Hexagonal CoGeN2 from first principles

CoGeN2 was modelled from CoCN2 (P63/mmc) by replacing C by Ge.

How was it computed?
The geometry is from r2SCAN (our DFT code, 500 eV cutoff) under symmetry constraints. Values from the hybrid HSE06 (our DFT code) and PBEsol (our DFT code) follow a separate relaxation.

Computing times, on virtual CPUs of a shared AMD EPYC server
Method | k-points | One run
r2SCAN (our DFT code) | 14×14×4 | 47 s on 1 CPU
r2SCAN (VASP) | 14×14×4 | not given
PBEsol (our DFT code) | 14×14×4 | 36 s on 1 CPU
SCAN (GPAW) | 14×14×4 | not given
HSE06 (our DFT code) | 11×11×3 | 32 s on 4 CPUs
RPA@r2SCAN (VASP) | n/a | not given
PBEsol+DMFT (w2dynamics) | 22×22×6 | not given
One run is the wall time to compute the 8-atom cell from scratch, at fixed geometry with those k-points, plus any analysis of its bands, orbitals and charges, which differs between methods. The RPA's time for a cell covers about twenty starts of its program, on the primitive cell and several k-meshes, which count as one run. DMFT's k-points and times are for primitive cells, which can have fewer atoms, and one run covers its bands and all the iterations of its loop.

The cell's proportions changed by 29% as it relaxed. The properties listed below are for a state with no moment on Co. HSE06 tends to make a metal's bands too wide and its moments too large, so a GGA is often nearer to measurement. The density of states is a broadened average over interpolated bands, and can be 20% or more from the value at the Fermi level itself.

What does the calculation predict?
Property | r2SCAN | HSE06 | PBEsol
Formation energy (eV/atom) | 0.401 | 0.605 | 0.301
Volume per atom (Å³) | 10.12 | 10.08 | 10.05
Bulk modulus (GPa) | n/a | 214 | 208
Density of states at E_F (states/eV per atom) | 0.69 | 0.41 | 0.81
Shear modulus (GPa) | n/a | 73 | 84
Debye temperature from elasticity (K) | n/a | 515 | 550

It has no band gap in r2SCAN, and the states at the Fermi level are mainly Co d and N p. It has none in HSE06 either. The machine-learned potential MACE-MPA-0 disagrees on the bulk modulus, giving 92 GPa. VdW-DF2 in the program VASP disagrees on the volume per atom, giving 11.41 Å³. Dynamical mean-field theory (PBEsol+DMFT in w2dynamics; U = 8.1 eV and J = 0.88 eV on Co d; a static U of 6 eV on N p) describes the paramagnet at 600 K. Such results depend on U and J, and some true Mott insulators stay metals. The paramagnet is a Fermi liquid. It has a mass enhancement of 1.2 and no large unscreened d moment.

What is known of its stability?
At 0 K, r2SCAN finds no imaginary vibration at the zone centre. In r2SCAN it is unstable against its elements. The RPA's numerical error is about 5 meV per atom in a crystal with a clear gap and 15 in one without, or at times three times that, so it doesn't resolve smaller differences. Its formation energies count from magnetic elements whose own energies can be 0.1 to 0.2 eV per atom off. In RPA@r2SCAN (VASP), at the r2SCAN geometry, this crystal's formation energy from the elements is 0.561 eV/atom.

Where are the atoms?
The crystal is hexagonal (P63/mmc). Its primitive cell in POSCAR format:
CoGeN2
1.0
2.864 0 0
-1.432 2.4803 0
0 0 11.3921
Ge N Co
2 4 2
Direct
0.3333 0.6667 0.25
0.6667 0.3333 0.75
0.3333 0.6667 0.0848
0.6667 0.3333 0.9152
0.6667 0.3333 0.5848
0.3333 0.6667 0.4152
0 0 0
0 0 0.5